Relaxed structures: ZnGeO3

In ZnGeO3, every Zn atom was replaced by Cu, Cd or Hg. Each began in the structure of ZnGeO3, and the atoms and the lattice relaxed within its symmetry.

ZnGeO3 (R3c), relaxed in r2SCAN (VASP):
{"group": "R3c", "cell": {"a": 5.026, "c": 13.066}, "sites": [["Ge", "6a", 0, 0, 0.2233], ["O", "18b", 0.0544, 0.345, 0.2965], ["Zn", "6a", 0, 0, 0.4994]]}

CuGeO3 (R3c), spin-polarized, relaxed in PBEsol (GPAW):
{"group": "R3c", "cell": {"a": 5.018, "c": 13.223}, "sites": [["Cu", "6a", 0, 0, 0.0138], ["Ge", "6a", 0, 0, 0.2234], ["O", "18b", 0.049, 0.3512, 0.2916]]}

CdGeO3 (R-3c), relaxed in r2SCAN (VASP):
{"group": "R-3c", "cell": {"a": 5.273, "c": 12.925}, "sites": [["Cd", "6a", 0, 0, 0.25], ["Ge", "6b", 0, 0, 0], ["O", "18e", 0, 0.4181, 0.75]]}

CdGeO3 (R-3c), held on the lattice of ZnGeO3, relaxed in r2SCAN (VASP):
{"group": "R-3c", "cell": {"a": 5.026, "c": 13.066}, "sites": [["Cd", "6a", 0, 0, 0.25], ["Ge", "6b", 0, 0, 0], ["O", "18e", 0, 0.4235, 0.75]]}

CdGeO3 (R-3c), held on the lattice of ZnGeO3, relaxed in PBEsol (GPAW):
{"group": "R-3c", "cell": {"a": 5.036, "c": 13.107}, "sites": [["Cd", "6a", 0, 0, 0.25], ["Ge", "6b", 0, 0, 0], ["O", "18e", 0, 0.4167, 0.75]]}
